Computed properties of PNbS4 (P-6m2)

PNbS4 was built from SbNbS4 (P-6m2; itself made from WS2 by substitution) by replacing Sb by P.

How was it computed?
Structure relaxed by PBE+D3(BJ) in the program GPAW.

Computing times, on virtual CPUs of a shared server
Method | k-points | One run
PBE+D3(BJ) (GPAW) | 13×13×3 | 84 s on 2 CPUs
r2SCAN+rVV10 (VASP) | 13×13×3 | not given
One run is the wall time to compute the 6-atom cell from scratch, at fixed geometry with those k-points, plus any analysis of its bands, orbitals and charges, which differs between methods.

A machine-learned potential finds that this structure, once disturbed, distorts and gains at least 201 meV per atom. The density of states is a broadened average over interpolated bands, and can be 20% or more from the value at the Fermi level itself. The formation energy's elemental references include orthorhombic P and the S8 molecule.

What does the calculation predict?
Property | PBE+D3(BJ)
Formation energy (eV/atom) | −0.482
Volume per atom (Å³) | 18.03
Density of states at E_F (states/eV per atom) | 0.61

It has no band gap in PBE+D3(BJ), and the states at the Fermi level are mainly S p and Nb d.

Where are the atoms?
The crystal is hexagonal (P-6m2). Its primitive cell in fractional coordinates:
a, b, c = 3.235, 3.235, 11.936 Å; α, β, γ = 90°, 90°, 120°
S 0 0 0.3709
S 0.3333 0.6667 0.867
S 0 0 0.6291
S 0.3333 0.6667 0.133
Nb 0 0 0
P 0.3333 0.6667 0.5